Orthorhombic Hf3CO2 from first principles

This crystal was modelled from Hf3CN2 (Immm) by replacing N by O.

How was it computed?
r2SCAN: meta-GGA DFT (our DFT code), gave the structure
PBEsol: plane-wave DFT (our DFT code), relaxed for itself
RPA@r2SCAN: random-phase approximation (VASP), at the r2SCAN geometry
MACE-MPA-0: machine-learned potential, relaxed for itself

Computing times, on virtual CPUs of a shared AMD EPYC server
Method | k-points | One run
r2SCAN (our DFT code) | 12×12×12 | 82 s on 1 CPU
PBEsol (our DFT code) | 12×12×12 | 63 s on 1 CPU
r2SCAN (our DFT code, second run) | 12×12×12 | 73 s on 1 CPU
OFR2 (VASP) | 12×12×12 | not given
RPA@r2SCAN (VASP) | n/a | not given
MACE-MPA-0 | n/a | under 1 s on 1 CPU
One run is the wall time to compute the 6-atom cell from scratch, at fixed geometry with those k-points, plus any analysis of its bands, orbitals and charges, which differs between methods. The RPA's time for a cell covers about twenty starts of its program, on the primitive cell and several k-meshes, which count as one run.

The formation energy's elemental references include diamond-cubic C. The RPA's numerical error is about 5 meV per atom in a crystal with a clear gap and 15 in one without, or at times three times that, so it doesn't resolve smaller differences. The density of states is a broadened average over interpolated bands, and can be 20% or more from the value at the Fermi level itself.

Where are the atoms?
data_Hf3CO2
_symmetry_space_group_name_H-M 'Immm'
_symmetry_Int_Tables_number 71
_cell_length_a 3.179
_cell_length_b 4.502
_cell_length_c 10.151
_cell_angle_alpha 90
_cell_angle_beta 90
_cell_angle_gamma 90
loop_
_atom_site_label
_atom_site_fract_x
_atom_site_fract_y
_atom_site_fract_z
C1 0 0.5 0
O1 0.5 0 0.1785
Hf1 0 0 0
Hf2 0 0 0.3517

What is known of its stability?
At 0 K, r2SCAN finds no imaginary vibration at the zone centre, though PBEsol finds it unstable against strain.

What does the calculation predict?
Method | Formation energy (eV/atom) | Volume per atom (Å³) | Density of states at E_F (states/eV per atom) | Highest phonon at Γ (cm⁻¹)
r2SCAN | −2.020 | 12.11 | 0.27 | 713
PBEsol | −1.952 | 11.81 | 0.32 | 701
RPA@r2SCAN | −1.951 | n/a | n/a | n/a
MACE-MPA-0 | −2.003 | 12.31 | n/a | 544

It has no band gap in r2SCAN, and the states at the Fermi level are mainly Hf d.